Relaxed structures: ScInY2O6

The amount of Zn in ScInY2O6 was varied, by putting it in place of one Y atom (site 2 of 2) in cells of 40 and 20 atoms. In each cell the atoms and the lattice relaxed.

Zn substituting for Y (site 2 of 2) in ScInY2O6 (R3), 12.5% Zn, spin-polarized, relaxed in PBEsol (VASP):
{"group": "R3", "cell": {"a": 11.117, "c": 14.48}, "sites": [["In", "3a", 0, 0, 0.3573], ["In", "9b", 0.0059, 0.5031, 0.3547], ["O", "9b", 0.0063, 0.8604, 0.7521], ["O", "9b", 0.0098, 0.1802, 0.5863], ["O", "9b", 0.0119, 0.6909, 0.5826], ["O", "9b", 0.0121, 0.3622, 0.7548], ["O", "9b", 0.0146, 0.8202, 0.0868], ["O", "9b", 0.0186, 0.1594, 0.2524], ["O", "9b", 0.177, 0.6961, 0.0857], ["O", "9b", 0.1793, 0.0263, 0.9162], ["Sc", "3a", 0, 0, 0.8508], ["Sc", "9b", 0.1679, 0.8301, 0.1897], ["Y", "3a", 0, 0, 0.139], ["Y", "9b", 0.0006, 0.5, 0.6375], ["Y", "9b", 0.0028, 0.5009, 0.138], ["Zn", "3a", 0, 0, 0.6424]]}

Zn substituting for Y (site 2 of 2) in ScInY2O6 (R3), 25% Zn, spin-polarized, relaxed in PBEsol (VASP):
20
Lattice="-2.7629 0 4.7854 2.7629 0 4.7854 0 9.61 -3.1903" pbc="T T T"
Sc 0 2.027 0
Y 0 5.237 0
In 0 9.354 0
O -0.862 3.545 1.32
O 0.846 1.172 1.702
O 1.124 5.995 1.754
O -0.695 8.385 1.757
O -1.806 5.995 2.935
O -1.712 1.172 3.201
Y 0 2.815 3.19
Sc 0 6.951 3.19
O 1.589 8.385 3.305
O 2.051 3.545 3.379
O -0.894 8.385 4.509
O 0.866 1.172 4.667
O -1.189 3.545 4.872
O 0.682 5.995 4.882
Zn 0 0.341 6.381
In 0 4.442 6.381
Y 0 7.641 6.381
